Relaxed structures: Na3Ag2

Hydrostatic pressure was applied to Na3Ag2. The atoms and the lattice relaxed at each pressure.

Na3Ag2 (P4/mmm), unstable to distortion according to a learned potential, relaxed in LDA (CP2K):
{"group": "P4/mmm", "cell": {"a": 3.606, "c": 17.074}, "sites": [["Ag", "2g", 0, 0, 0.2418], ["Ag", "2g", 0, 0, 0.4131], ["Na", "1a", 0, 0, 0], ["Na", "1d", 0.5, 0.5, 0.5], ["Na", "2h", 0.5, 0.5, 0.1471], ["Na", "2h", 0.5, 0.5, 0.3251]]}

Na3Ag2 (P4/mmm), at 1 GPa, relaxed in PBEsol (VASP):
{"group": "P4/mmm", "cell": {"a": 3.667, "c": 16.948}, "sites": [["Ag", "2g", 0, 0, 0.235], ["Ag", "2g", 0, 0, 0.4104], ["Na", "1a", 0, 0, 0], ["Na", "1d", 0.5, 0.5, 0.5], ["Na", "2h", 0.5, 0.5, 0.1361], ["Na", "2h", 0.5, 0.5, 0.3198]]}

Na3Ag2 (P4/mmm), at 1 GPa, relaxed in LDA (CP2K):
{"group": "P4/mmm", "cell": {"a": 3.575, "c": 16.514}, "sites": [["Ag", "2g", 0, 0, 0.2331], ["Ag", "2g", 0, 0, 0.4103], ["Na", "1a", 0, 0, 0], ["Na", "1d", 0.5, 0.5, 0.5], ["Na", "2h", 0.5, 0.5, 0.138], ["Na", "2h", 0.5, 0.5, 0.3201]]}

Na3Ag2 (P4/mmm), at 2 GPa, relaxed in PBEsol (VASP):
{"group": "P4/mmm", "cell": {"a": 3.627, "c": 16.624}, "sites": [["Ag", "2g", 0, 0, 0.2299], ["Ag", "2g", 0, 0, 0.4089], ["Na", "1a", 0, 0, 0], ["Na", "1d", 0.5, 0.5, 0.5], ["Na", "2h", 0.5, 0.5, 0.1316], ["Na", "2h", 0.5, 0.5, 0.317]]}

Na3Ag2 (P4/mmm), at 2 GPa, relaxed in LDA (CP2K):
{"group": "P4/mmm", "cell": {"a": 3.551, "c": 16.138}, "sites": [["Ag", "2g", 0, 0, 0.2276], ["Ag", "2g", 0, 0, 0.4086], ["Na", "1a", 0, 0, 0], ["Na", "1d", 0.5, 0.5, 0.5], ["Na", "2h", 0.5, 0.5, 0.1327], ["Na", "2h", 0.5, 0.5, 0.317]]}

Na3Ag2 (P4/mmm), at 4 GPa, relaxed in PBEsol (VASP):
{"group": "P4/mmm", "cell": {"a": 3.562, "c": 16.177}, "sites": [["Ag", "2g", 0, 0, 0.2236], ["Ag", "2g", 0, 0, 0.4071], ["Na", "1a", 0, 0, 0], ["Na", "1d", 0.5, 0.5, 0.5], ["Na", "2h", 0.5, 0.5, 0.1257], ["Na", "2h", 0.5, 0.5, 0.3136]]}

Na3Ag2 (P4/mmm), at 4 GPa, relaxed in LDA (CP2K):
{"group": "P4/mmm", "cell": {"a": 3.517, "c": 15.507}, "sites": [["Ag", "2g", 0, 0, 0.219], ["Ag", "2g", 0, 0, 0.406], ["Na", "1a", 0, 0, 0], ["Na", "1d", 0.5, 0.5, 0.5], ["Na", "2h", 0.5, 0.5, 0.1242], ["Na", "2h", 0.5, 0.5, 0.3116]]}
